Relaxed structures: Sn4S5Se3

One point defect at a time was put into Sn4S5Se3: S vacancy (site 1 of 4); Se vacancy (site 2 of 2); S-on-Se antisite (site 2 of 2). The perfect cell has 24 atoms. Its lattice was held, and the atoms relaxed.

A neutral S vacancy (site 1 of 4) in Sn4S5Se3 (Cm), 24-atom cell, relaxed in PBEsol (VASP):
23
Lattice="0 -7.4217 0 -6.4965 3.7109 0.023 -4.2876 0 -12.1046" pbc="T T T"
Sn -6.241 -4.013 -11.45
S -4.331 -3.658 -9.892
S -4.002 -7.091 -9.806
S -7.442 1.978 -9.786
Sn -5.745 -1.56 -8.66
Sn -5.248 -5.381 -8.25
Sn -8.754 -3.91 -8.124
Se -3.593 -2.025 -6.915
Se -6.569 -3.564 -6.767
S -6.445 0.292 -6.79
Se -3.111 -5.486 -6.655
Sn -4.437 -0.002 -5.306
S -5.413 -1.827 -3.759
S -2.299 -0.098 -3.819
S -2.146 -3.754 -3.705
S -5.382 1.818 -3.692
Sn -3.233 -5.654 -2.308
Sn -3.267 -1.918 -2.269
Sn -6.461 -0.025 -2.274
Se -0.945 -5.853 -0.854
S -4.145 -3.807 -0.724
Se -1.075 -1.856 -0.655
Se -4.323 -0.063 -0.634

A neutral Se vacancy (site 2 of 2) in Sn4S5Se3 (Cm), 24-atom cell, spin-polarized, relaxed in PBEsol (VASP):
23
Lattice="0 -7.4217 0 -6.4965 3.7109 0.023 -4.2876 0 -12.1046" pbc="T T T"
Sn -6.512 -3.798 -11.333
S -4.354 -3.642 -9.916
S -7.293 1.704 -9.909
S -4.302 -0.164 -9.751
S -7.772 -2.19 -9.724
Sn -5.647 -1.84 -8.518
Sn -5.202 -5.552 -8.426
Sn -8.571 3.258 -8.061
S -6.356 0.067 -6.868
Se -3.088 -5.528 -6.764
Se -6.065 -3.61 -6.689
Sn -4.475 0.325 -5.191
S -5.394 -1.657 -3.856
S -2.202 -3.655 -3.751
S -2.316 0.033 -3.842
S -5.483 1.99 -3.681
Sn -3.249 -5.518 -2.281
Sn -3.304 -1.816 -2.298
Sn -6.544 0.073 -2.257
Se -1.01 -5.652 -0.826
S -4.291 -3.712 -0.808
Se -1.142 -1.764 -0.694
Se -4.368 0.052 -0.676

A neutral S-on-Se antisite (site 2 of 2) in Sn4S5Se3 (Cm), 24-atom cell, relaxed in PBEsol (VASP):
24
Lattice="0 -7.4217 0 -6.4965 3.7109 0.023 -4.2876 0 -12.1046" pbc="T T T"
Sn -6.471 -3.708 -11.334
S -4.39 -3.704 -9.807
S -7.521 -1.917 -9.814
S -4.317 0.004 -9.775
S -7.531 1.916 -9.803
Sn -5.402 -5.563 -8.327
Sn -8.648 -3.71 -8.317
Sn -5.393 -1.848 -8.321
S -3.271 -1.799 -6.854
Se -3.193 -5.481 -6.793
S -6.404 0.002 -6.841
Se -6.488 -3.714 -6.704
Sn -4.317 -0.011 -5.307
S -5.361 -1.811 -3.788
S -2.243 -0.022 -3.792
S -5.371 1.785 -3.772
S -2.161 -3.728 -3.734
Sn -3.248 -5.583 -2.29
Sn -3.246 -1.87 -2.293
Sn -6.483 -0.013 -2.288
S -4.249 -3.722 -0.802
Se -1.04 -1.79 -0.752
Se -1.045 -5.648 -0.742
Se -4.336 -0.016 -0.671
